Relaxed structures: Pt6Ge2Si

Biaxial strain was applied to Pt6Ge2Si in the (11-20) plane. Positive strain is tensile. The atoms and the rest of the lattice relaxed, so that the only stress is the imposed one.

Pt6Ge2Si (P-6), unstable to distortion according to a learned potential, relaxed in r2SCAN:
{"group": "P-6", "cell": {"a": 6.64, "c": 3.583}, "sites": [["Ge", "1b", 0, 0, 0.5], ["Ge", "1c", "1/3", "2/3", 0], ["Pt", "3j", 0.284, 0.002, 0], ["Pt", "3k", 0.3939, 0.3746, 0.5], ["Si", "1e", "2/3", "1/3", 0]]}

Pt6Ge2Si (P-6), -0.8% biaxial strain in the (11-20) plane, relaxed in r2SCAN:
{"group": "Pm", "cell": {"a": 6.622, "b": 3.555, "c": 6.627, "beta": 118.87}, "sites": [["Ge", "1a", 0.3379, 0, 0.67], ["Ge", "1b", 0.0002, 0.5, 0.0012], ["Pt", "1a", 0.2878, 0, 0.2853], ["Pt", "1a", 0.7176, 0, 0.0033], ["Pt", "1a", 0.9992, 0, 0.7166], ["Pt", "1b", 0.386, 0.5, 0.009], ["Pt", "1b", 0.6264, 0.5, 0.6057], ["Pt", "1b", 0.9753, 0.5, 0.3717], ["Si", "1a", 0.6696, 0, 0.3372]]}

Pt6Ge2Si (P-6), -0.8% biaxial strain in the (11-20) plane, relaxed in PBEsol:
{"group": "Pm", "cell": {"a": 6.641, "b": 3.478, "c": 6.642, "beta": 118.96}, "sites": [["Ge", "1a", 0.3366, 0, 0.6692], ["Ge", "1b", 0, 0.5, 0.0004], ["Pt", "1a", 0.2887, 0, 0.2853], ["Pt", "1a", 0.7164, 0, 0.0038], ["Pt", "1a", 0.9972, 0, 0.7138], ["Pt", "1b", 0.3849, 0.5, 0.0086], ["Pt", "1b", 0.6249, 0.5, 0.6095], ["Pt", "1b", 0.9824, 0.5, 0.373], ["Si", "1a", 0.6689, 0, 0.3363]]}

Pt6Ge2Si (P-6), -1.6% biaxial strain in the (11-20) plane, relaxed in r2SCAN:
{"group": "Pm", "cell": {"a": 6.607, "b": 3.526, "c": 6.618, "beta": 117.67}, "sites": [["Ge", "1a", 0.3419, 0, 0.6727], ["Ge", "1b", 0.0002, 0.5, 0.0022], ["Pt", "1a", 0.2917, 0, 0.2881], ["Pt", "1a", 0.7166, 0, 0.0045], ["Pt", "1a", 0.9998, 0, 0.7167], ["Pt", "1b", 0.3789, 0.5, 0.9997], ["Pt", "1b", 0.6268, 0.5, 0.6055], ["Pt", "1b", 0.9711, 0.5, 0.3692], ["Si", "1a", 0.6729, 0, 0.3414]]}

Pt6Ge2Si (P-6), -1.6% biaxial strain in the (11-20) plane, relaxed in PBEsol:
{"group": "Pm", "cell": {"a": 6.623, "b": 3.45, "c": 6.632, "beta": 117.81}, "sites": [["Ge", "1a", 0.3401, 0, 0.6716], ["Ge", "1b", 0.0002, 0.5, 0.0011], ["Pt", "1a", 0.2915, 0, 0.288], ["Pt", "1a", 0.7155, 0, 0.0041], ["Pt", "1a", 0.9978, 0, 0.7138], ["Pt", "1b", 0.38, 0.5, 0.0028], ["Pt", "1b", 0.6251, 0.5, 0.6088], ["Pt", "1b", 0.9784, 0.5, 0.3703], ["Si", "1a", 0.6714, 0, 0.3395]]}

Pt6Ge2Si (P-6), -2.4% biaxial strain in the (11-20) plane, relaxed in r2SCAN:
{"group": "Pm", "cell": {"a": 6.596, "b": 3.497, "c": 6.61, "beta": 116.42}, "sites": [["Ge", "1a", 0.3454, 0, 0.675], ["Ge", "1b", 0.0002, 0.5, 0.0031], ["Pt", "1a", 0.2956, 0, 0.2907], ["Pt", "1a", 0.715, 0, 0.0057], ["Pt", "1a", 0, 0, 0.7165], ["Pt", "1b", 0.3725, 0.5, 0.9912], ["Pt", "1b", 0.6269, 0.5, 0.6052], ["Pt", "1b", 0.9682, 0.5, 0.3669], ["Si", "1a", 0.6762, 0, 0.3456]]}

Pt6Ge2Si (P-6), -2.4% biaxial strain in the (11-20) plane, relaxed in PBEsol:
{"group": "Pm", "cell": {"a": 6.609, "b": 3.422, "c": 6.62, "beta": 116.64}, "sites": [["Ge", "1a", 0.3429, 0, 0.6737], ["Ge", "1b", 0.0005, 0.5, 0.002], ["Pt", "1a", 0.2945, 0, 0.2905], ["Pt", "1a", 0.7143, 0, 0.0045], ["Pt", "1a", 0.9981, 0, 0.7139], ["Pt", "1b", 0.375, 0.5, 0.9967], ["Pt", "1b", 0.6252, 0.5, 0.608], ["Pt", "1b", 0.9754, 0.5, 0.3681], ["Si", "1a", 0.674, 0, 0.3425]]}

Pt6Ge2Si (P-6), -2.4% biaxial strain in the (11-20) plane, other dimensions held, relaxed in r2SCAN:
{"group": "Pm", "cell": {"a": 6.521, "b": 3.497, "c": 6.521, "beta": 118.79}, "sites": [["Ge", "1a", 0.3304, 0, 0.6626], ["Ge", "1b", 0.9991, 0.5, 0.9995], ["Pt", "1a", 0.2796, 0, 0.0015], ["Pt", "1a", 0.7198, 0, 0.7181], ["Pt", "1a", 0.9975, 0, 0.278], ["Pt", "1b", 0.3974, 0.5, 0.3793], ["Pt", "1b", 0.6227, 0.5, 0.021], ["Pt", "1b", 0.9899, 0.5, 0.6086], ["Si", "1a", 0.6637, 0, 0.3315]]}

Pt6Ge2Si (P-6), -2.4% biaxial strain in the (11-20) plane, other dimensions held, relaxed in PBEsol:
{"group": "Pm", "cell": {"a": 6.54, "b": 3.422, "c": 6.54, "beta": 118.79}, "sites": [["Ge", "1a", 0.3308, 0, 0.6634], ["Ge", "1b", 0.9994, 0.5, 0.9995], ["Pt", "1a", 0.2827, 0, 0.0031], ["Pt", "1a", 0.7185, 0, 0.7157], ["Pt", "1a", 0.9967, 0, 0.2799], ["Pt", "1b", 0.3933, 0.5, 0.3795], ["Pt", "1b", 0.6227, 0.5, 0.0159], ["Pt", "1b", 0.9919, 0.5, 0.6116], ["Si", "1a", 0.664, 0, 0.3315]]}
